Relaxed structures: LaCrTeO6

The Cr and Te atoms of LaCrTeO6 were arranged in different patterns on the sites that they share. All patterns used one cell of 18 atoms with 4 of these sites, and the atoms and the lattice relaxed.

LaCrTeO6 (P312), spin-polarized, relaxed in r2SCAN (VASP):
{"group": "P312", "cell": {"a": 5.17, "c": 5.202}, "sites": [["Cr", "1d", "1/3", "2/3", 0.5], ["La", "1e", "2/3", "1/3", 0], ["O", "6l", 0.0332, 0.3242, 0.2921], ["Te", "1b", 0, 0, 0.5]]}

LaCrTeO6 (P312), spin-polarized, relaxed in PBEsol (VASP):
{"group": "P312", "cell": {"a": 5.163, "c": 5.167}, "sites": [["Cr", "1d", "1/3", "2/3", 0.5], ["La", "1e", "2/3", "1/3", 0], ["O", "6l", 0.0354, 0.33, 0.2901], ["Te", "1b", 0, 0, 0.5]]}

LaCrTeO6 (P-31m), spin-polarized, unstable to distortion according to a learned potential, relaxed in PBEsol (VASP):
{"group": "P-31m", "cell": {"a": 5.264, "c": 10.169}, "sites": [["Cr", "2c", "1/3", "2/3", 0], ["La", "2e", 0, 0, 0.2109], ["O", "6k", 0, 0.359, 0.6117], ["O", "6k", 0, 0.3882, 0.1016], ["Te", "2d", "1/3", "2/3", 0.5]]}
